Relaxed structures: MgBe2N2

In MgBe2N2, every N atom was replaced by P or As. Each began in the structure of MgBe2N2, and the atoms and the lattice relaxed within its symmetry.

MgBe2N2 (P-3m1), relaxed in r2SCAN+D4:
{"group": "P-3m1", "cell": {"a": 2.93, "c": 5.043}, "sites": [["Be", "2d", "1/3", "2/3", 0.6281], ["Mg", "1a", 0, 0, 0], ["N", "2d", "1/3", "2/3", 0.2771]]}

MgBe2As2 (P-3m1), relaxed in LDA:
{"group": "P-3m1", "cell": {"a": 3.726, "c": 6.327}, "sites": [["As", "2d", "1/3", "2/3", 0.2631], ["Be", "2d", "1/3", "2/3", 0.6245], ["Mg", "1a", 0, 0, 0]]}

MgBe2As2 (P-3m1), relaxed in r2SCAN+D4:
{"group": "P-3m1", "cell": {"a": 3.765, "c": 6.387}, "sites": [["As", "2d", "1/3", "2/3", 0.2633], ["Be", "2d", "1/3", "2/3", 0.6249], ["Mg", "1a", 0, 0, 0]]}
